Relaxed structures from a DFT study of Sc on La's site in La2O3 (P-3m1)

They can include metastable forms and reference structures, such as a clean host or a free molecule. Learned potentials proposed many of the starting structures, and made any amorphous part.

A periodic cell (La23O36Sc), relaxed in r2SCAN:
60
Lattice="7.8705 0 -6.1266 -3.9353 6.8161 -6.1266 3.9353 6.8161 6.1266" pbc="T T T"
O 5.926 5.735 -8.351
O 1.937 5.741 -8.307
O 3.937 9.089 -8.247
La 3.953 4.542 -7.626
La 5.9 7.936 -7.58
La 1.958 7.965 -7.581
O 5.749 3.542 -6.244
O 1.979 3.423 -6.148
O 7.846 6.733 -6.08
O 3.953 6.822 -6.137
O -0.055 6.877 -6.081
O 1.965 10.205 -6.137
O 5.89 10.235 -6.135
La 3.971 2.279 -4.64
La 5.924 5.631 -4.612
La -1.997 5.707 -4.637
La 1.961 5.673 -4.606
La -0.054 9.096 -4.613
La 3.936 9.087 -4.618
La 7.885 9.082 -4.608
La 5.937 12.54 -4.617
Sc 7.873 2.271 -4.142
O 6.116 1.267 -4.011
O 7.877 4.295 -4.008
O -0.02 4.544 -3.972
O 5.903 7.935 -3.971
O 1.955 7.964 -3.971
O -2.186 8.067 -4.008
O 3.954 11.365 -3.972
O 3.932 4.544 -3.945
O 7.872 11.356 -3.945
O 3.972 2.225 -2.226
O -0.001 2.271 -2.173
O 1.943 5.695 -2.19
O 5.971 5.678 -2.176
O 9.783 5.671 -2.226
O -0.033 9.029 -2.177
O 3.938 9.086 -2.177
O 7.873 9.061 -2.192
O 1.995 12.512 -2.191
La 1.96 1.163 -1.484
La -0.018 4.523 -1.482
La 3.927 4.531 -1.501
La 7.889 4.55 -1.452
La 1.968 7.949 -1.52
La 9.865 7.946 -1.481
La 5.909 7.951 -1.52
La -0.006 11.372 -1.503
La 3.937 11.362 -1.525
O 2.157 3.475 -0.121
O -0.035 13.43 -0.122
O 3.945 6.8 -0.019
O 7.954 6.834 0.045
O 1.952 10.227 -0.023
La 1.957 5.636 1.488
La 5.908 5.692 1.519
La 3.936 9.089 1.493
O 3.943 4.547 2.18
O 1.98 7.931 2.155
O 5.912 7.971 2.154

A periodic cell (La23O36Sc, charge +2), relaxed in r2SCAN:
60
Lattice="7.8705 0 -6.1266 -3.9353 6.8161 -6.1266 3.9353 6.8161 6.1266" pbc="T T T"
O 1.878 5.75 -8.396
O 5.928 5.695 -8.39
O 3.925 9.033 -8.363
La 3.905 4.597 -7.703
La 5.884 7.875 -7.58
La 2.008 7.921 -7.468
O 5.652 3.586 -6.293
O 3.916 6.809 -6.205
O 1.987 10.131 -6.154
O 2.035 3.464 -6.095
O 7.826 6.718 -6.121
O 0.053 6.889 -6.092
O 5.781 10.227 -6.082
O 7.21 0.74 -5.526
La 3.919 2.356 -4.768
La 7.843 9.074 -4.663
La 1.987 5.64 -4.567
La 5.952 5.599 -4.642
La -1.905 5.664 -4.609
La 0.012 9.064 -4.599
La 3.92 9.071 -4.556
La 5.752 12.39 -4.631
O 6.274 1.206 -4.425
Sc 8.084 2.294 -4.237
O 7.987 4.311 -4.055
O 7.848 11.426 -4.137
O 5.889 7.899 -3.993
O -2.06 8.018 -3.992
O -0.019 4.526 -3.944
O 3.955 4.558 -3.935
O 1.981 7.919 -3.904
O 3.812 11.343 -3.876
O 4.131 2.182 -2.375
O 7.807 9.117 -2.259
O 0.005 2.229 -2.151
O 6.003 5.64 -2.21
O 1.969 5.632 -2.13
O 9.879 5.709 -2.085
O -0.025 9.027 -2.109
O 3.949 9.072 -2.109
O 1.855 12.595 -1.968
La 2.117 1.284 -1.568
La -0.015 4.508 -1.459
La 3.999 4.492 -1.52
La 7.893 4.502 -1.492
La 1.982 7.893 -1.478
La 5.903 7.904 -1.549
La 9.76 8.047 -1.545
La -0.006 11.238 -1.501
La 3.887 11.365 -1.467
O 2.245 3.347 -0.118
O 3.975 6.73 0.045
O 7.844 6.808 0.041
O 1.996 10.223 -0.014
La 2.021 5.662 1.53
La 5.857 5.734 1.549
La 3.928 9.078 1.503
O 1.942 7.94 2.124
O 5.928 8.003 2.152
O 3.954 4.507 2.253

A periodic cell (La23O36Sc, charge -2), relaxed in r2SCAN:
60
Lattice="7.8705 0 -6.1266 -3.9353 6.8161 -6.1266 3.9353 6.8161 6.1266" pbc="T T T"
O 5.946 5.731 -8.383
O 3.916 9.073 -8.251
O 2.11 5.659 -8.225
La 1.831 7.926 -7.694
La 4.022 4.508 -7.6
La 5.897 7.932 -7.608
O 5.885 3.55 -6.262
O 5.889 10.133 -6.19
O 7.804 13.407 -6.228
O 4.06 6.769 -6.08
O 7.846 6.752 -6.087
O -0.04 6.871 -6.144
La -2.036 5.707 -4.659
La -0.043 9.135 -4.657
La 3.95 2.182 -4.563
La 1.972 5.647 -4.643
La 5.915 5.639 -4.605
La 3.932 9.024 -4.65
La 7.889 9.081 -4.584
La 5.876 12.603 -4.535
O 6.176 1.336 -4.074
Sc 7.909 2.324 -4.148
O -0.034 4.557 -4.012
O 3.939 4.55 -3.961
O 1.944 7.941 -4.016
O -2.171 8.071 -4.044
O 4.001 11.237 -4.014
O 7.876 4.346 -3.95
O 5.917 7.937 -3.928
O 7.877 11.341 -3.936
O 0.023 2.273 -2.173
O 3.914 2.414 -2.163
O 1.934 5.707 -2.232
O 5.961 5.699 -2.156
O 9.768 5.669 -2.191
O -0.038 9.016 -2.231
O 3.918 9.091 -2.192
O 7.897 9.045 -2.145
O 1.892 12.412 -2.143
La 2.043 1.082 -1.573
La 3.978 11.458 -1.596
La -0.002 4.515 -1.487
La 3.927 4.615 -1.479
La 1.965 7.958 -1.547
La 5.894 7.982 -1.491
La -0.06 11.339 -1.481
La 7.868 4.543 -1.428
La 9.908 7.942 -1.446
O 3.874 6.868 -0.06
O 5.883 3.419 0.002
O 2.121 3.585 -0.039
O 7.918 6.806 0.022
O 1.872 10.175 0.028
O 5.904 10.21 -0.013
La 1.956 5.641 1.513
La 3.89 9.106 1.469
La 6.018 5.714 1.588
O 5.806 8.008 2.127
O 3.94 4.561 2.176
O 1.971 7.932 2.199

A periodic cell (La23O36Sc, charge -1, atomic moments summing to 0.5 μB), relaxed in r2SCAN:
60
Lattice="7.8705 0 -6.1266 -3.9353 6.8161 -6.1266 3.9353 6.8161 6.1266" pbc="T T T"
O 1.935 5.742 -8.333
O 5.923 5.74 -8.34
O 3.931 9.102 -8.252
La 3.953 4.58 -7.617
La 5.905 7.946 -7.57
La 1.953 7.962 -7.593
O 5.744 3.563 -6.228
O 3.92 6.845 -6.156
O 1.979 3.469 -6.123
O 7.835 6.77 -6.122
O -0.043 6.868 -6.094
O 1.913 10.176 -6.111
O 5.902 10.232 -6.126
La 3.989 2.303 -4.645
La 5.977 5.649 -4.568
La -2.003 5.703 -4.627
La 1.96 5.671 -4.594
La 7.866 9.017 -4.564
La -0.049 9.102 -4.616
La 3.905 9.106 -4.635
La 5.958 12.519 -4.638
Sc 7.883 2.235 -4.147
O 6.112 1.252 -4.022
O 7.892 4.24 -4.037
O 1.95 7.955 -3.952
O 5.825 7.961 -3.978
O -2.165 8.052 -3.982
O 7.88 11.343 -3.95
O 3.948 11.378 -3.993
O 3.93 4.55 -3.945
O -0.021 4.554 -3.95
O 3.968 2.217 -2.24
O -0.004 2.263 -2.166
O 9.895 5.631 -2.191
O 1.926 5.689 -2.167
O -0.023 9.035 -2.174
O 3.947 9.094 -2.181
O 7.858 9.137 -2.163
O 2.006 12.513 -2.211
O 5.867 5.616 -2.131
La 5.94 7.911 -1.557
La 1.957 1.16 -1.487
La -0.036 4.514 -1.463
La 3.886 4.508 -1.486
La 7.902 4.621 -1.521
La 1.983 7.949 -1.509
La 9.812 7.923 -1.533
La 0.037 11.351 -1.49
La 3.945 11.359 -1.534
O 2.127 3.414 -0.121
O 0.018 13.419 -0.078
O 3.931 6.819 -0.015
O 7.954 6.825 0
O 1.999 10.232 -0.037
La 1.907 5.678 1.537
La 5.892 5.691 1.502
La 3.967 9.108 1.481
O 2.042 7.977 2.147
O 5.931 7.971 2.133
O 3.939 4.548 2.164

A periodic cell (La23O36Sc, charge +1, atomic moments summing to 0.9 μB), relaxed in r2SCAN:
60
Lattice="7.8705 0 -6.1266 -3.9353 6.8161 -6.1266 3.9353 6.8161 6.1266" pbc="T T T"
O 1.885 5.721 -8.355
O 5.914 5.71 -8.36
O 3.943 9.035 -8.331
La 3.912 4.566 -7.682
La 1.987 7.942 -7.584
La 5.883 7.911 -7.578
O 5.681 3.524 -6.294
O 3.9 6.813 -6.185
O 1.998 10.168 -6.161
O 2 3.444 -6.111
O 7.867 6.705 -6.09
O -0.003 6.907 -6.079
O 5.825 10.221 -6.137
O 7.674 0.464 -5.817
La 3.945 2.311 -4.695
La 5.955 5.588 -4.629
La -1.954 5.725 -4.6
La 1.976 5.667 -4.588
La -0.005 9.075 -4.599
La 3.923 9.076 -4.577
La 7.868 9.066 -4.628
La 5.816 12.48 -4.605
Sc 7.969 2.186 -4.26
O 6.133 1.231 -4.111
O 7.936 4.242 -4.085
O 7.848 11.403 -4.077
O -0.035 4.558 -3.978
O 3.951 4.562 -3.952
O 5.893 7.904 -4.008
O 1.976 7.946 -3.922
O -2.068 8.048 -3.949
O 3.856 11.364 -3.908
O 4.031 2.222 -2.291
O -0.007 2.284 -2.186
O 1.955 5.659 -2.166
O 6.012 5.652 -2.216
O 7.831 9.094 -2.239
O 9.841 5.692 -2.123
O -0.016 9.041 -2.114
O 3.95 9.084 -2.133
O 1.877 12.572 -2.012
La 5.91 7.919 -1.55
La 2.032 1.273 -1.513
La -0.014 4.534 -1.485
La 3.968 4.527 -1.521
La 7.893 4.487 -1.505
La 1.986 7.914 -1.491
La 9.811 8.032 -1.504
La -0.02 11.265 -1.503
La 3.884 11.363 -1.479
O 2.23 3.398 -0.13
O 3.977 6.746 0.004
O 1.961 10.197 -0.027
O 7.875 6.849 0.062
La 1.977 5.63 1.528
La 3.928 9.097 1.507
La 5.863 5.732 1.564
O 1.961 7.925 2.137
O 3.947 4.52 2.24
O 5.908 7.992 2.169

A periodic cell (La47O72Sc), relaxed in r2SCAN:
120
Lattice="-11.8058 -6.8161 0 0 -13.6322 0 -7.8705 0 12.2532" pbc="T T T"
O -5.913 -17.038 0.005
O -11.808 -13.703 0.046
O -7.88 -13.641 0.003
O -3.875 -13.599 0.046
O -9.841 -10.214 0.004
O -5.891 -10.227 0.004
O -7.931 -6.782 0.046
O -3.932 -6.827 0.003
O -1.961 -3.401 0.003
La -9.849 -14.816 1.499
La -5.898 -14.766 1.506
La -11.806 -11.367 1.506
La -7.872 -11.361 1.501
La -3.89 -11.347 1.5
La -5.908 -7.95 1.505
La -1.957 -8.001 1.497
La -9.873 -7.922 1.5
La -7.918 -4.529 1.498
La -3.936 -4.543 1.503
La -1.929 -1.101 1.497
Sc -11.805 -18.176 1.968
O -11.804 -16.144 2.125
O -1.76 -12.373 2.125
O -10.047 -5.563 2.126
O -7.865 -15.901 2.188
O -9.84 -12.519 2.155
O -5.884 -12.487 2.154
O -11.806 -9.095 2.188
O -7.888 -9.077 2.156
O -3.94 -9.087 2.188
O -5.922 -5.671 2.155
O -1.967 -5.701 2.156
O -3.916 -2.259 2.156
O -13.739 -14.788 3.933
O -9.87 -14.788 3.934
O -7.871 -11.361 3.939
O -3.904 -11.378 3.934
O -13.774 -7.911 3.934
O -9.84 -7.916 3.935
O -7.905 -4.565 3.934
O -3.936 -4.543 3.942
O -11.805 -18.176 3.995
O -5.899 -14.766 3.951
O -11.806 -11.366 3.951
O -5.908 -7.951 3.951
La -7.87 -15.907 4.615
La -13.776 -12.504 4.599
La -9.835 -12.505 4.599
La -5.899 -12.49 4.598
La -11.809 -9.088 4.616
La -7.879 -9.088 4.599
La -3.934 -9.087 4.616
La -5.909 -5.675 4.599
La -3.928 -2.268 4.6
La -13.781 -19.314 4.66
La -11.805 -15.897 4.659
La -9.834 -5.685 4.661
O -15.728 -20.436 6.119
O -13.764 -17.045 6.115
O -9.846 -17.046 6.114
O -11.802 -13.651 6.118
O -7.88 -13.638 6.101
O -13.776 -10.208 6.096
O -9.84 -10.214 6.1
O -5.895 -10.232 6.101
O -11.807 -6.807 6.115
O -7.886 -6.812 6.118
O -3.921 -6.823 6.095
O -5.917 -3.418 6.098
La -13.776 -14.767 7.648
La -15.742 -11.361 7.621
La -11.799 -11.368 7.637
La -7.874 -11.362 7.639
La -13.775 -7.956 7.648
La -9.83 -7.958 7.649
La -5.914 -7.958 7.637
La -11.806 -4.544 7.65
La -7.867 -4.544 7.648
La -5.902 -1.126 7.638
La -15.751 -18.183 7.651
La -9.838 -14.759 7.65
O -15.744 -15.903 8.284
O -11.809 -15.909 8.291
O -13.78 -12.491 8.28
O -9.83 -12.489 8.299
O -5.917 -12.492 8.299
O -15.744 -9.096 8.281
O -11.807 -9.092 8.283
O -7.87 -9.103 8.298
O -13.769 -5.681 8.291
O -9.841 -5.675 8.29
O -5.895 -5.68 8.28
O -7.868 -2.272 8.285
O -15.74 -18.198 10.07
O -17.728 -14.756 10.065
O -13.751 -14.752 10.092
O -9.858 -14.76 10.069
O -15.742 -11.36 10.081
O -11.81 -11.382 10.065
O -7.872 -11.361 10.101
O -17.689 -7.944 10.067
O -13.801 -7.94 10.093
O -9.822 -7.939 10.067
O -7.867 -4.574 10.093
O -11.806 -4.544 10.094
La -15.756 -15.911 10.745
La -11.797 -15.902 10.747
La -17.701 -12.508 10.74
La -13.769 -12.484 10.739
La -15.755 -9.09 10.74
La -11.794 -9.096 10.744
La -13.781 -5.674 10.747
La -9.841 -5.689 10.747
La -7.869 -2.258 10.746
La -17.73 -19.301 10.792
La -9.819 -12.485 10.79
La -7.874 -9.113 10.79
O -17.557 -16.96 12.168
O -9.984 -10.132 12.165
O -7.877 -0.172 12.168

A periodic cell (La47O72Sc, charge +2), relaxed in r2SCAN:
120
Lattice="-11.8058 -6.8161 0 0 -13.6322 0 -7.8705 0 12.2532" pbc="T T T"
O -11.797 -13.697 0.002
O -3.927 -13.607 0.047
O -5.864 -10.252 0.042
O -7.887 -6.784 0.044
O -1.954 -3.4 0.025
O -0.592 -12.89 0.565
La -3.955 -11.315 1.393
La -9.825 -14.792 1.483
La -5.905 -14.751 1.498
La -11.792 -11.376 1.493
La -7.871 -11.385 1.5
La -9.751 -7.953 1.527
La -5.882 -7.968 1.491
La -1.928 -8.018 1.469
La -3.92 -4.587 1.493
La -7.829 -4.53 1.495
La -2.044 -1.256 1.456
O -1.529 -12.439 1.664
Sc -11.555 -18.106 1.834
O -11.783 -9.029 2.045
O -11.746 -16.107 2.068
O -5.883 -12.473 2.144
O -1.95 -5.722 2.139
O -9.902 -5.597 2.11
O -7.856 -15.898 2.164
O -9.841 -12.514 2.163
O -7.873 -9.098 2.151
O -3.926 -9.088 2.16
O -5.878 -5.704 2.159
O -3.961 -2.308 2.153
O -3.746 -11.452 3.788
O -13.789 -7.878 3.833
O -11.807 -18.215 3.85
O -13.71 -14.81 3.903
O -9.846 -14.78 3.926
O -5.893 -14.747 3.947
O -11.81 -11.318 3.928
O -5.884 -7.987 3.94
O -9.803 -7.94 3.897
O -7.859 -4.565 3.943
O -3.913 -4.555 3.947
O -7.846 -11.388 3.956
La -11.775 -15.926 4.616
La -7.854 -15.909 4.598
La -13.765 -12.532 4.577
La -9.843 -12.495 4.596
La -5.817 -12.474 4.563
La -7.848 -9.116 4.611
La -3.889 -9.123 4.568
La -11.805 -9.04 4.56
La -9.813 -5.689 4.625
La -5.876 -5.712 4.593
La -3.935 -2.273 4.603
La -13.709 -19.34 4.758
O -5.794 -10.282 6.044
O -11.801 -6.806 6.02
O -15.682 -20.414 6.098
O -13.71 -17.085 6.087
O -9.861 -17.07 6.078
O -11.793 -13.652 6.092
O -9.845 -10.201 6.075
O -13.801 -10.131 6.108
O -3.896 -6.862 6.056
O -7.875 -6.825 6.096
O -5.893 -3.387 6.11
O -7.864 -13.672 6.186
La -15.708 -18.174 7.619
La -13.753 -14.746 7.612
La -7.86 -11.395 7.623
La -15.76 -11.326 7.611
La -11.83 -11.331 7.581
La -9.808 -7.98 7.609
La -5.87 -7.977 7.619
La -7.851 -4.585 7.593
La -9.811 -14.734 7.657
La -13.809 -7.963 7.662
La -11.761 -4.514 7.661
La -5.954 -1.112 7.653
O -13.803 -12.48 8.238
O -11.813 -9.06 8.25
O -7.834 -9.134 8.249
O -15.704 -15.902 8.272
O -11.761 -15.871 8.315
O -9.864 -12.467 8.267
O -5.866 -12.486 8.311
O -15.821 -9.051 8.335
O -13.723 -5.679 8.268
O -9.827 -5.693 8.259
O -5.88 -5.704 8.255
O -7.874 -2.321 8.317
O -15.7 -18.173 10.046
O -11.871 -11.342 10.016
O -9.796 -7.952 10.018
O -17.703 -14.792 10.056
O -13.747 -14.742 10.066
O -7.865 -11.397 10.082
O -15.753 -11.34 10.068
O -13.836 -7.942 10.093
O -7.864 -4.611 10.057
O -11.771 -4.523 10.088
O -9.761 -14.712 10.2
O -17.836 -7.879 10.269
La -17.629 -19.19 10.743
La -15.717 -15.896 10.731
La -11.798 -15.881 10.733
La -17.687 -12.54 10.726
La -13.801 -12.478 10.7
La -9.916 -12.378 10.723
La -11.801 -9.055 10.701
La -7.866 -9.12 10.748
La -13.738 -5.672 10.731
La -9.842 -5.736 10.722
La -7.884 -2.423 10.711
La -15.796 -9.069 10.756
O -10.049 -10.086 12.097
O -17.607 -17.05 12.193
O -13.773 -17.039 12.226
O -15.752 -13.64 12.234
O -17.704 -10.259 12.236
O -11.789 -6.82 12.208

A periodic cell (La47O72Sc, charge -2), relaxed in r2SCAN:
120
Lattice="-11.8058 -6.8161 0 0 -13.6322 0 -7.8705 0 12.2532" pbc="T T T"
O -11.795 -13.697 0.039
O -3.879 -13.599 0.014
O -7.925 -6.77 0.011
La -9.827 -14.801 1.494
La -11.803 -11.354 1.497
La -7.896 -11.319 1.495
La -1.94 -8 1.495
La -9.873 -7.9 1.497
La -5.896 -7.947 1.503
La -3.926 -4.578 1.495
La -7.903 -4.507 1.493
La -5.803 -14.704 1.56
La -3.869 -11.416 1.553
La -1.985 -1.045 1.557
Sc -11.739 -18.13 1.973
O -1.661 -12.315 2.046
O -11.791 -16.099 2.144
O -5.965 -12.403 2.107
O -10.009 -5.563 2.137
O -3.896 -2.365 2.11
O -7.848 -15.886 2.161
O -9.837 -12.51 2.151
O -11.783 -9.093 2.158
O -3.928 -9.06 2.159
O -7.879 -9.046 2.161
O -5.926 -5.667 2.155
O -1.948 -5.699 2.153
O -13.715 -14.754 3.934
O -9.872 -14.769 3.933
O -11.78 -11.379 3.943
O -9.807 -7.904 3.938
O -7.9 -4.566 3.932
O -11.803 -18.167 4.008
O -5.986 -14.809 3.991
O -7.85 -11.347 3.958
O -3.899 -11.205 3.986
O -13.627 -7.991 3.989
O -5.905 -7.917 3.952
O -3.925 -4.528 3.957
La -5.801 -12.513 4.533
La -3.905 -2.167 4.537
La -13.849 -19.351 4.56
La -7.899 -15.914 4.611
La -13.762 -12.471 4.6
La -9.801 -12.502 4.601
La -11.744 -9.111 4.618
La -7.849 -9.082 4.605
La -3.917 -9.014 4.619
La -5.899 -5.639 4.601
La -11.806 -15.888 4.667
La -9.836 -5.683 4.665
O -15.709 -20.419 6.099
O -9.852 -17.042 6.115
O -15.706 -13.598 6.106
O -11.787 -13.637 6.146
O -7.912 -13.644 6.14
O -13.718 -10.243 6.133
O -9.808 -10.221 6.108
O -5.891 -10.166 6.146
O -7.878 -6.796 6.134
O -5.952 -3.431 6.134
O -13.745 -16.972 6.162
O -11.747 -6.817 6.168
La -15.74 -18.15 7.622
La -7.856 -11.354 7.618
La -15.725 -11.345 7.594
La -5.909 -7.957 7.645
La -13.745 -7.946 7.619
La -11.81 -4.536 7.625
La -5.899 -1.126 7.609
La -13.755 -14.758 7.665
La -9.827 -14.738 7.666
La -11.792 -11.362 7.657
La -9.825 -7.939 7.657
La -7.848 -4.532 7.654
O -15.724 -9.081 8.246
O -15.729 -15.877 8.3
O -11.791 -15.898 8.309
O -13.769 -12.481 8.304
O -9.818 -12.473 8.319
O -5.899 -12.488 8.266
O -11.79 -9.09 8.3
O -7.867 -9.092 8.303
O -13.771 -5.667 8.27
O -9.829 -5.654 8.291
O -5.879 -5.677 8.281
O -7.865 -2.262 8.296
O -15.739 -18.175 10.049
O -17.677 -7.939 10.031
O -17.718 -14.753 10.067
O -13.743 -14.746 10.106
O -9.842 -14.745 10.088
O -11.797 -11.368 10.09
O -7.849 -11.354 10.081
O -15.734 -11.34 10.055
O -13.785 -7.922 10.062
O -9.819 -7.92 10.065
O -7.846 -4.567 10.089
O -11.809 -4.543 10.072
La -17.679 -12.502 10.731
La -15.733 -9.075 10.714
La -13.783 -5.657 10.726
La -9.834 -5.666 10.738
La -17.72 -19.304 10.762
La -15.735 -15.895 10.764
La -11.785 -15.9 10.762
La -13.766 -12.469 10.76
La -9.794 -12.467 10.813
La -11.789 -9.089 10.762
La -7.876 -9.11 10.787
La -7.859 -2.244 10.761
O -9.921 -10.097 12.121
O -7.814 -0.149 12.12
O -17.571 -16.95 12.194
O -15.769 -13.61 12.209
O -17.703 -10.193 12.242
O -13.808 -10.176 12.207
O -11.805 -6.822 12.244
O -13.784 -3.436 12.216
O -9.826 -3.448 12.203

A periodic cell (La47O72Sc, charge -1, atomic moments summing to 0.5 μB), relaxed in r2SCAN:
120
Lattice="-11.8058 -6.8161 0 0 -13.6322 0 -7.8705 0 12.2532" pbc="T T T"
O -5.914 -17.044 -0.001
O -11.81 -13.698 0.017
O -3.875 -13.61 0.027
O -7.93 -6.793 0.042
La -9.892 -14.803 1.537
La -5.905 -14.776 1.506
La -11.806 -11.434 1.54
La -7.844 -11.361 1.496
La -3.881 -11.352 1.499
La -5.903 -7.958 1.505
La -1.912 -7.993 1.534
La -9.874 -7.942 1.498
La -7.924 -4.538 1.499
La -3.956 -4.54 1.5
La -1.926 -1.122 1.497
Sc -11.801 -18.229 1.969
O -11.801 -16.221 2.086
O -9.77 -12.499 2.134
O -1.771 -12.398 2.134
O -2.035 -5.683 2.139
O -10.03 -5.589 2.142
O -7.862 -15.917 2.17
O -5.872 -12.502 2.157
O -11.805 -9.113 2.178
O -7.886 -9.084 2.155
O -3.946 -9.1 2.172
O -5.926 -5.683 2.157
O -3.917 -2.262 2.157
O -3.909 -11.4 3.937
O -5.925 -7.96 3.949
O -13.774 -7.917 3.935
O -9.836 -7.922 3.937
O -7.897 -4.588 3.938
O -11.805 -18.185 4.002
O -13.831 -14.846 3.968
O -9.775 -14.843 3.967
O -5.885 -14.778 3.952
O -7.871 -11.376 3.95
O -11.806 -11.312 3.97
O -3.932 -4.556 3.954
La -11.802 -15.855 4.604
La -7.837 -15.937 4.621
La -13.738 -12.546 4.564
La -9.872 -12.543 4.562
La -5.908 -12.509 4.604
La -11.806 -9.08 4.619
La -7.89 -9.108 4.601
La -3.969 -9.114 4.619
La -5.896 -5.693 4.604
La -3.915 -2.287 4.603
La -13.781 -19.317 4.668
La -9.831 -5.689 4.669
O -13.785 -17.073 6.144
O -11.798 -13.67 6.106
O -7.857 -13.653 6.127
O -13.776 -10.199 6.114
O -9.834 -10.21 6.119
O -5.909 -10.247 6.106
O -15.726 -6.816 6.13
O -11.807 -6.808 6.118
O -7.888 -6.825 6.134
O -3.95 -6.836 6.117
O -9.825 -3.439 6.141
O -5.901 -3.439 6.104
La -13.781 -14.786 7.634
La -9.829 -14.775 7.639
La -15.738 -11.377 7.608
La -11.8 -11.368 7.625
La -7.875 -11.376 7.628
La -5.918 -7.965 7.648
La -11.803 -4.544 7.636
La -5.904 -1.133 7.644
La -15.745 -18.193 7.657
La -13.776 -7.969 7.653
La -9.825 -7.971 7.66
La -7.87 -4.558 7.657
O -15.751 -15.913 8.292
O -11.805 -15.912 8.287
O -13.776 -12.509 8.266
O -9.836 -12.501 8.289
O -5.914 -12.499 8.303
O -15.747 -9.108 8.282
O -11.805 -9.097 8.29
O -7.868 -9.117 8.308
O -13.763 -5.695 8.293
O -9.842 -5.689 8.299
O -5.896 -5.691 8.292
O -7.862 -2.288 8.293
O -15.733 -18.208 10.068
O -17.727 -14.768 10.078
O -13.751 -14.768 10.081
O -9.848 -14.767 10.065
O -15.736 -11.371 10.07
O -11.812 -11.392 10.052
O -7.879 -11.379 10.094
O -17.693 -7.953 10.068
O -13.804 -7.953 10.092
O -9.821 -7.953 10.074
O -7.869 -4.582 10.097
O -11.807 -4.546 10.084
La -11.791 -15.907 10.738
La -17.696 -12.516 10.748
La -13.771 -12.501 10.726
La -15.759 -9.103 10.735
La -13.774 -5.684 10.743
La -17.729 -19.301 10.793
La -15.758 -15.919 10.758
La -9.828 -12.492 10.779
La -11.791 -9.106 10.758
La -7.874 -9.131 10.803
La -9.845 -5.7 10.755
La -7.867 -2.277 10.758
O -17.561 -17.008 12.144
O -9.992 -10.163 12.145
O -15.722 -13.637 12.232
O -17.697 -10.218 12.234
O -11.825 -6.821 12.231
O -9.842 -3.401 12.243
O -7.866 -0.174 12.191
O -13.758 -10.238 12.251

A periodic cell (La47O72Sc, charge +1, atomic moments summing to 0.8 μB), relaxed in r2SCAN:
120
Lattice="-11.8058 -6.8161 0 0 -13.6322 0 -7.8705 0 12.2532" pbc="T T T"
O -11.798 -13.711 0.019
O -5.893 -10.217 0.022
O -1.945 -3.4 0.009
O -3.916 -13.584 0.056
O -7.907 -6.759 0.051
O -11.978 -19.986 0.309
La -9.845 -14.819 1.483
La -5.903 -14.752 1.504
La -11.794 -11.37 1.504
La -7.875 -11.368 1.507
La -3.929 -11.327 1.45
La -5.894 -7.952 1.499
La -1.928 -8.028 1.472
La -9.809 -7.899 1.532
La -3.925 -4.562 1.5
La -7.86 -4.518 1.505
La -1.998 -1.159 1.495
Sc -11.7 -18.244 1.851
O -11.776 -16.192 2.044
O -1.726 -12.395 1.994
O -11.79 -9.048 2.103
O -1.956 -5.719 2.139
O -7.86 -15.887 2.178
O -9.841 -12.52 2.155
O -5.891 -12.472 2.156
O -7.894 -9.073 2.155
O -3.93 -9.079 2.172
O -5.889 -5.683 2.162
O -9.921 -5.566 2.17
O -3.939 -2.278 2.155
O -11.792 -18.222 3.912
O -13.708 -14.807 3.904
O -9.871 -14.786 3.912
O -5.898 -14.745 3.95
O -3.85 -11.402 3.88
O -11.81 -11.338 3.937
O -5.896 -7.966 3.944
O -13.787 -7.911 3.889
O -9.826 -7.924 3.922
O -3.915 -4.545 3.942
O -7.871 -11.365 3.952
O -7.853 -4.542 3.955
La -11.781 -15.942 4.61
La -7.863 -15.892 4.611
La -13.77 -12.523 4.585
La -9.846 -12.504 4.594
La -5.873 -12.476 4.592
La -11.81 -9.067 4.593
La -7.864 -9.094 4.611
La -3.911 -9.098 4.591
La -9.799 -5.672 4.648
La -5.881 -5.688 4.601
La -3.944 -2.271 4.61
La -13.737 -19.323 4.662
O -15.712 -20.425 6.118
O -13.713 -17.066 6.092
O -9.853 -17.048 6.091
O -7.882 -13.655 6.149
O -11.795 -13.634 6.112
O -13.798 -10.162 6.111
O -9.853 -10.197 6.09
O -5.851 -10.246 6.073
O -11.822 -6.806 6.07
O -7.869 -6.81 6.104
O -3.895 -6.837 6.06
O -5.9 -3.387 6.115
La -15.725 -18.174 7.629
La -13.746 -14.739 7.631
La -7.874 -11.36 7.629
La -15.748 -11.32 7.622
La -11.815 -11.339 7.615
La -9.826 -7.961 7.625
La -5.886 -7.96 7.621
La -7.857 -4.565 7.614
La -9.825 -14.723 7.669
La -13.803 -7.949 7.657
La -11.787 -4.521 7.658
La -5.942 -1.103 7.665
O -15.709 -15.892 8.264
O -11.768 -15.876 8.318
O -13.798 -12.472 8.261
O -9.848 -12.463 8.292
O -5.894 -12.476 8.303
O -11.818 -9.062 8.269
O -7.854 -9.095 8.261
O -15.808 -9.05 8.331
O -13.743 -5.672 8.286
O -9.833 -5.678 8.268
O -5.881 -5.681 8.265
O -7.877 -2.301 8.319
O -15.711 -18.173 10.047
O -17.711 -14.769 10.048
O -11.851 -11.349 10.04
O -9.814 -7.94 10.037
O -13.734 -14.733 10.08
O -15.754 -11.327 10.079
O -7.869 -11.341 10.066
O -13.833 -7.928 10.096
O -7.862 -4.586 10.076
O -11.781 -4.522 10.095
O -9.782 -14.712 10.173
O -17.805 -7.878 10.219
La -15.726 -15.89 10.734
La -17.682 -12.526 10.734
La -13.791 -12.465 10.719
La -11.811 -9.066 10.723
La -13.753 -5.662 10.74
La -9.847 -5.713 10.733
La -7.886 -2.376 10.729
La -17.674 -19.178 10.77
La -11.787 -15.877 10.751
La -9.865 -12.384 10.779
La -15.789 -9.055 10.763
La -7.87 -9.093 10.753
O -17.533 -17.002 12.144
O -10.043 -10.117 12.107
O -13.771 -17.029 12.242
O -15.749 -13.63 12.235
O -17.718 -10.241 12.241
O -11.797 -6.815 12.217
